Relaxed structures: SnSi3O8

In SnSi3O8, one Si atom in 6 (site 2 of 2) was replaced by Ga, Ge or In. All runs used one cell of 24 atoms, in which the atoms and the lattice relaxed.

Ga substituting for Si (site 2 of 2) in SnSi3O8 (C2), 1 in 6, spin-polarized, relaxed in PBEsol (VASP):
{"group": "C2", "cell": {"a": 16.165, "b": 7.272, "c": 7.324, "beta": 116.89}, "sites": [["Ga", "2b", 0, 0.3104, 0.5], ["O", "4c", 0.0319, 0.9452, 0.1998], ["O", "4c", 0.0364, 0.4604, 0.7207], ["O", "4c", 0.0888, 0.6906, 0.0283], ["O", "4c", 0.0975, 0.1733, 0.5185], ["O", "4c", 0.1357, 0.8167, 0.5743], ["O", "4c", 0.1392, 0.3403, 0.1024], ["O", "4c", 0.2158, 0.0172, 0.4023], ["O", "4c", 0.2195, 0.5504, 0.94], ["Si", "2a", 0, 0.8136, 0], ["Si", "4c", 0.1191, 0.9918, 0.4209], ["Si", "4c", 0.12, 0.5104, 0.9415], ["Sn", "4c", 0.2499, 0.1916, 0.2466]]}

Ge substituting for Si (site 2 of 2) in SnSi3O8 (C2), 1 in 6, relaxed in PBEsol (VASP):
{"group": "C2", "cell": {"a": 16.118, "b": 7.136, "c": 7.173, "beta": 116.24}, "sites": [["Ge", "2b", 0, 0.3144, 0.5], ["O", "4c", 0.0324, 0.9521, 0.203], ["O", "4c", 0.0336, 0.4612, 0.7137], ["O", "4c", 0.0883, 0.6906, 0.0266], ["O", "4c", 0.0953, 0.1819, 0.527], ["O", "4c", 0.1337, 0.8172, 0.5846], ["O", "4c", 0.1358, 0.3299, 0.0988], ["O", "4c", 0.217, 0.0217, 0.4181], ["O", "4c", 0.2183, 0.538, 0.9347], ["Si", "2a", 0, 0.8175, 0], ["Si", "4c", 0.1184, 0.9943, 0.4286], ["Si", "4c", 0.1188, 0.5053, 0.9396], ["Sn", "4c", 0.25, 0.1918, 0.2491]]}

In substituting for Si (site 2 of 2) in SnSi3O8 (C2), 1 in 6, spin-polarized, relaxed in PBEsol (VASP):
{"group": "C2", "cell": {"a": 16.356, "b": 7.382, "c": 7.435, "beta": 116.36}, "sites": [["In", "2b", 0, 0.3053, 0.5], ["O", "4c", 0.0295, 0.9443, 0.197], ["O", "4c", 0.0458, 0.4643, 0.7434], ["O", "4c", 0.0891, 0.6962, 0.0351], ["O", "4c", 0.1074, 0.1557, 0.5202], ["O", "4c", 0.1368, 0.7982, 0.5495], ["O", "4c", 0.1491, 0.3599, 0.1242], ["O", "4c", 0.2121, 0.0035, 0.3737], ["O", "4c", 0.2224, 0.5741, 0.9529], ["Si", "2a", 0, 0.8155, 0], ["Si", "4c", 0.1207, 0.9785, 0.4089], ["Si", "4c", 0.1258, 0.5214, 0.9572], ["Sn", "4c", 0.249, 0.6936, 0.7525]]}
